Crystal record: Ca8BiSb3O2 (Amm2)

Ca8BiSb3O2 was derived from Ba4Sb2O (I4/mmm) by replacing Ba by Ca, then replacing 25% of the Sb by Bi in an ordered pattern.

How was it computed?
Structure relaxed by r2SCAN in the program VASP. Also run on that structure: the hybrid PBE0@PBE (GPAW). Relaxed separately: PBE (VASP) and the machine-learned potential SevenNet-0.

Computing times, on virtual CPUs of a shared server
Method | k-points | One run
r2SCAN (VASP) | 4×4×4 | not given
PBE (VASP) | 4×4×4 | not given
rSCAN (VASP) | 4×4×4 | not given
PBE0@PBE (GPAW) | 2×2×2 | 3.9 min on 8 CPUs
SevenNet-0 | n/a | under 1 s on 1 CPU
One run is the wall time to compute the 14-atom cell from scratch, at fixed geometry with those k-points, plus any analysis of its bands, orbitals and charges, which differs between methods.

Spin-orbit coupling is left out of the properties listed below, though the crystal holds Bi.

Where are the atoms?
The crystal is orthorhombic (Amm2). Its primitive cell in POSCAR format:
Ca8BiSb3O2
1.0
0 0 -6.6566
-6.6565 0 0
3.3282 8.1943 0
O Bi Sb Ca
2 1 3 8
Direct
0 0.5035 0.007
0.5 0.0048 0.0095
0.5 0.3589 0.7179
0 0.8613 0.7225
0 0.139 0.2781
0.5 0.6387 0.2774
0.5 0.1613 0.3225
0 0.6642 0.3285
0 0.3329 0.6659
0.5 0.8323 0.6646
0.7508 0.2504 0.0015
0.2492 0.7511 0.0015
0.2492 0.2504 0.0015
0.7508 0.7511 0.0015

What does the calculation predict?
Property | r2SCAN | PBE0@PBE | PBE | SevenNet-0
Band gap (eV) | 1.26 | 2.36 | 0.91 | n/a
Formation energy (eV/atom) | −1.830 | n/a | −1.605 | −1.617
Volume per atom (Å³) | 25.93 | n/a | 26.26 | 26.28
Bulk modulus (GPa) | n/a | n/a | n/a | 45
Harmonic-mean electron mass (m_e) | 0.242 | n/a | 0.222 | n/a
Harmonic-mean hole mass (m_e) | 0.28 | n/a | 0.24 | n/a

In r2SCAN the gap is indirect; the valence edge is mainly Sb p and Bi p; the conduction edge is mainly Ca d.

What is known of its stability?
At 0 K, SevenNet-0 finds no imaginary vibration in a supercell of 56 atoms.